Relaxed structures: Nb3Au

Biaxial strain was applied to Nb3Au in the (111) plane. Positive strain is tensile. The atoms and the rest of the lattice relaxed, so that the only stress is the imposed one.

Nb3Au (Pm-3n), relaxed in LDA (VASP):
{"group": "Pm-3n", "cell": {"a": 5.163}, "sites": [["Au", "2a", 0, 0, 0], ["Nb", "6c", 0, 0.5, 0.25]]}

Nb3Au (Pm-3n), -1.5% biaxial strain in the (111) plane, relaxed in LDA (VASP):
{"group": "R-3c", "cell": {"a": 7.192, "c": 9.124}, "sites": [["Au", "6b", 0, 0, 0], ["Nb", "18e", 0, 0.2468, 0.75]]}

Nb3Au (Pm-3n), -1.5% biaxial strain in the (111) plane, relaxed in r2SCAN+SOC (our DFT code):
{"group": "R-3c", "cell": {"a": 7.261, "c": 9.208}, "sites": [["Au", "6b", 0, 0, 0], ["Nb", "18e", 0, 0.2468, 0.75]]}

Nb3Au (Pm-3n), -1.5% biaxial strain in the (111) plane, relaxed in OFR2 (VASP):
{"group": "R-3c", "cell": {"a": 7.219, "c": 9.159}, "sites": [["Au", "6b", 0, 0, 0], ["Nb", "18e", 0, 0.2467, 0.75]]}

Nb3Au (Pm-3n), -1.5% biaxial strain in the (111) plane, relaxed in HSE06 (our DFT code):
{"group": "R-3c", "cell": {"a": 7.245, "c": 9.209}, "sites": [["Au", "6b", 0, 0, 0], ["Nb", "18e", 0, 0.2456, 0.75]]}

Nb3Au (Pm-3n), -1.5% biaxial strain in the (111) plane, relaxed in HISS (our DFT code):
{"group": "R-3c", "cell": {"a": 7.243, "c": 9.184}, "sites": [["Au", "6b", 0, 0, 0], ["Nb", "18e", 0, 0.2469, 0.75]]}

Nb3Au (Pm-3n), +1.5% biaxial strain in the (111) plane, relaxed in LDA (VASP):
{"group": "R-3c", "cell": {"a": 7.411, "c": 8.771}, "sites": [["Au", "6b", 0, 0, 0], ["Nb", "18e", 0, 0.2531, 0.25]]}

Nb3Au (Pm-3n), +1.5% biaxial strain in the (111) plane, relaxed in r2SCAN+SOC (our DFT code):
{"group": "R-3c", "cell": {"a": 7.482, "c": 8.861}, "sites": [["Au", "6b", 0, 0, 0], ["Nb", "18e", 0, 0.2531, 0.25]]}

Nb3Au (Pm-3n), +1.5% biaxial strain in the (111) plane, relaxed in OFR2 (VASP):
{"group": "R-3c", "cell": {"a": 7.439, "c": 8.808}, "sites": [["Au", "6b", 0, 0, 0], ["Nb", "18e", 0, 0.2531, 0.25]]}

Nb3Au (Pm-3n), +1.5% biaxial strain in the (111) plane, relaxed in HSE06 (our DFT code):
{"group": "R-3c", "cell": {"a": 7.465, "c": 8.836}, "sites": [["Au", "6b", 0, 0, 0], ["Nb", "18e", 0, 0.2531, 0.25]]}

Nb3Au (Pm-3n), +1.5% biaxial strain in the (111) plane, relaxed in HISS (our DFT code):
{"group": "R-3c", "cell": {"a": 7.464, "c": 8.847}, "sites": [["Au", "6b", 0, 0, 0], ["Nb", "18e", 0, 0.2524, 0.25]]}

Nb3Au (Pm-3n), +3% biaxial strain in the (111) plane, relaxed in LDA (VASP):
{"group": "R-3c", "cell": {"a": 7.52, "c": 8.609}, "sites": [["Au", "6b", 0, 0, 0], ["Nb", "18e", 0, 0.2558, 0.25]]}

Nb3Au (Pm-3n), +3% biaxial strain in the (111) plane, relaxed in r2SCAN+SOC (our DFT code):
{"group": "R-3c", "cell": {"a": 7.593, "c": 8.708}, "sites": [["Au", "6b", 0, 0, 0], ["Nb", "18e", 0, 0.2554, 0.25]]}

Nb3Au (Pm-3n), +3% biaxial strain in the (111) plane, relaxed in OFR2 (VASP):
{"group": "R-3c", "cell": {"a": 7.549, "c": 8.651}, "sites": [["Au", "6b", 0, 0, 0], ["Nb", "18e", 0, 0.2556, 0.25]]}

Nb3Au (Pm-3n), +3% biaxial strain in the (111) plane, relaxed in HSE06 (our DFT code):
{"group": "R-3c", "cell": {"a": 7.576, "c": 8.678}, "sites": [["Au", "6b", 0, 0, 0], ["Nb", "18e", 0, 0.2557, 0.25]]}

Nb3Au (Pm-3n), +3% biaxial strain in the (111) plane, relaxed in HISS (our DFT code):
{"group": "R-3c", "cell": {"a": 7.574, "c": 8.699}, "sites": [["Au", "6b", 0, 0, 0], ["Nb", "18e", 0, 0.2546, 0.25]]}

Nb3Au (Pm-3n), +3% biaxial strain in the (111) plane, relaxed in WC (SIESTA):
{"group": "R-3c", "cell": {"a": 7.564, "c": 8.665}, "sites": [["Au", "6b", 0, 0, 0], ["Nb", "18e", 0, 0.2555, 0.25]]}

Nb3Au (Pm-3n), +3% biaxial strain in the (111) plane, other dimensions held, relaxed in LDA (VASP):
{"group": "R-3c", "cell": {"a": 7.52, "c": 8.942}, "sites": [["Au", "6b", 0, 0, 0], ["Nb", "18e", 0, 0.2529, 0.25]]}

Nb3Au (Pm-3n), +3% biaxial strain in the (111) plane, other dimensions held, relaxed in r2SCAN+SOC (our DFT code):
{"group": "R-3c", "cell": {"a": 7.593, "c": 9.028}, "sites": [["Au", "6b", 0, 0, 0], ["Nb", "18e", 0, 0.2528, 0.25]]}

Nb3Au (Pm-3n), +3% biaxial strain in the (111) plane, other dimensions held, relaxed in OFR2 (VASP):
{"group": "R-3c", "cell": {"a": 7.549, "c": 8.977}, "sites": [["Au", "6b", 0, 0, 0], ["Nb", "18e", 0, 0.2529, 0.25]]}

Nb3Au (Pm-3n), +3% biaxial strain in the (111) plane, other dimensions held, relaxed in HSE06 (our DFT code):
{"group": "R-3c", "cell": {"a": 7.576, "c": 9.008}, "sites": [["Au", "6b", 0, 0, 0], ["Nb", "18e", 0, 0.2526, 0.25]]}

Nb3Au (Pm-3n), +3% biaxial strain in the (111) plane, other dimensions held, relaxed in HISS (our DFT code):
{"group": "R-3c", "cell": {"a": 7.574, "c": 9.006}, "sites": [["Au", "6b", 0, 0, 0], ["Nb", "18e", 0, 0.2521, 0.25]]}
